Relaxed structures: Zr2InN

In Zr2InN, one N atom in 8 was replaced by C or P. All runs used one cell of 32 atoms, in which the atoms and the lattice relaxed.

C substituting for N in Zr2InN (P63/mmc), 1 in 8, relaxed in r2SCAN:
{"group": "P-3m1", "cell": {"a": 6.602, "c": 14.903}, "sites": [["C", "1a", 0, 0, 0], ["In", "2d", "1/3", "2/3", 0.749], ["In", "6i", 0.167, 0.3341, 0.2502], ["N", "1b", 0, 0, 0.5], ["N", "3e", 0, 0.5, 0], ["N", "3f", 0, 0.5, 0.5], ["Zr", "2d", "1/3", "2/3", 0.0831], ["Zr", "2d", "1/3", "2/3", 0.4166], ["Zr", "6i", 0.1666, 0.3332, 0.5836], ["Zr", "6i", 0.1672, 0.3344, 0.916]]}

C substituting for N in Zr2InN (P63/mmc), 1 in 8, relaxed in PBEsol:
{"group": "P-3m1", "cell": {"a": 6.54, "c": 14.809}, "sites": [["C", "1a", 0, 0, 0], ["In", "2d", "1/3", "2/3", 0.7489], ["In", "6i", 0.167, 0.3339, 0.2502], ["N", "1b", 0, 0, 0.5], ["N", "3e", 0, 0.5, 0], ["N", "3f", 0, 0.5, 0.5], ["Zr", "2d", "1/3", "2/3", 0.0828], ["Zr", "2d", "1/3", "2/3", 0.4168], ["Zr", "6i", 0.1666, 0.3332, 0.5834], ["Zr", "6i", 0.1674, 0.3347, 0.9161]]}

C substituting for N in Zr2InN (P63/mmc), 1 in 8, relaxed in HSE06:
{"group": "P-3m1", "cell": {"a": 6.573, "c": 14.885}, "sites": [["C", "1a", 0, 0, 0], ["In", "2d", "1/3", "2/3", 0.7492], ["In", "6i", 0.167, 0.334, 0.25], ["N", "1b", 0, 0, 0.5], ["N", "3e", 0, 0.5, 0], ["N", "3f", 0, 0.5, 0.5], ["Zr", "2d", "1/3", "2/3", 0.0822], ["Zr", "2d", "1/3", "2/3", 0.4168], ["Zr", "6i", 0.1666, 0.3332, 0.5834], ["Zr", "6i", 0.1672, 0.3343, 0.9168]]}

P substituting for N in Zr2InN (P63/mmc), 1 in 8, relaxed in r2SCAN:
{"group": "P-3m1", "cell": {"a": 6.676, "c": 14.91}, "sites": [["In", "2d", "1/3", "2/3", 0.7429], ["In", "6i", 0.1682, 0.3364, 0.2521], ["N", "1b", 0, 0, 0.5], ["N", "3e", 0, 0.5, 0], ["N", "3f", 0, 0.5, 0.5], ["P", "1a", 0, 0, 0], ["Zr", "2d", "1/3", "2/3", 0.0839], ["Zr", "2d", "1/3", "2/3", 0.419], ["Zr", "6i", 0.1661, 0.3322, 0.5823], ["Zr", "6i", 0.1772, 0.3544, 0.9105]]}

P substituting for N in Zr2InN (P63/mmc), 1 in 8, relaxed in PBEsol:
{"group": "P-3m1", "cell": {"a": 6.614, "c": 14.808}, "sites": [["In", "2d", "1/3", "2/3", 0.743], ["In", "6i", 0.1679, 0.3357, 0.2519], ["N", "1b", 0, 0, 0.5], ["N", "3e", 0, 0.5, 0], ["N", "3f", 0, 0.5, 0.5], ["P", "1a", 0, 0, 0], ["Zr", "2d", "1/3", "2/3", 0.0835], ["Zr", "2d", "1/3", "2/3", 0.4188], ["Zr", "6i", 0.1662, 0.3323, 0.5822], ["Zr", "6i", 0.1772, 0.3544, 0.9108]]}

P substituting for N in Zr2InN (P63/mmc), 1 in 8, relaxed in HSE06:
{"group": "P-3m1", "cell": {"a": 6.651, "c": 14.873}, "sites": [["In", "2d", "1/3", "2/3", 0.7429], ["In", "6i", 0.1679, 0.3359, 0.2521], ["N", "1b", 0, 0, 0.5], ["N", "3e", 0, 0.5, 0], ["N", "3f", 0, 0.5, 0.5], ["P", "1a", 0, 0, 0], ["Zr", "2d", "1/3", "2/3", 0.0836], ["Zr", "2d", "1/3", "2/3", 0.4197], ["Zr", "6i", 0.1661, 0.3322, 0.5817], ["Zr", "6i", 0.1772, 0.3543, 0.911]]}
